Hexagonal Al3V3N8 from first principles

Al3V3N8 was derived from Ga3V3N8 (P-6; itself made from Si3N4 by substitution) by replacing Ga by Al.

PBEsol: plane-wave DFT (VASP), gave the structure
PET-OMat-S: machine-learned potential, relaxed for itself
r2SCAN: meta-GGA DFT (our DFT code), relaxed for itself
PBE: plane-wave DFT (our DFT code), relaxed for itself

Computing times, on virtual CPUs of a shared Intel Xeon (Granite Rapids) server
Method | k-points | One run
PBEsol (VASP) | 5×5×11 | not given
PBE (our DFT code) | 5×5×11 | 27 s on 1 CPU
r2SCAN (our DFT code) | 5×5×11 | 79 s on 1 CPU
PET-OMat-S | n/a | under 1 s on 1 CPU
One run is the wall time to compute the 14-atom cell from scratch, at fixed geometry with those k-points, plus any analysis of its bands, orbitals and charges, which differs between methods.

The density of states is a broadened average over interpolated bands, and can be 20% or more from the value at the Fermi level itself.

data_Al3V3N8
_symmetry_space_group_name_H-M 'P-6'
_symmetry_Int_Tables_number 174
_cell_length_a 8.024
_cell_length_b 8.024
_cell_length_c 3.114
_cell_angle_alpha 90
_cell_angle_beta 90
_cell_angle_gamma 120
loop_
_atom_site_label
_atom_site_fract_x
_atom_site_fract_y
_atom_site_fract_z
N1 0.3333 0.6667 0.5
N2 0.6667 0.3333 0
N3 0.3231 0.3063 0.5
N4 0.0342 0.3255 0
V1 0.1706 0.4001 0.5
Al1 0.4125 0.2421 0

Property | Method and value
Band gap (eV) | PBEsol gives 0.00, r2SCAN gives 0.11
Formation energy (eV/atom) | PBEsol gives −0.961, PET-OMat-S gives −0.911, r2SCAN gives −1.065, PBE gives −0.853
Volume per atom (Å³) | PBEsol gives 12.41, PET-OMat-S gives 12.61, r2SCAN gives 12.41, PBE gives 12.69
Bulk modulus (GPa) | PET-OMat-S gives 163
Density of states within 0.4 eV of E_F (states/eV per atom) | PBEsol gives 0.17

It has no band gap in PBEsol, and the states at the Fermi level are mainly V d and N p.

At 0 K, PET-OMat-S finds no imaginary vibration in a supercell of 56 atoms.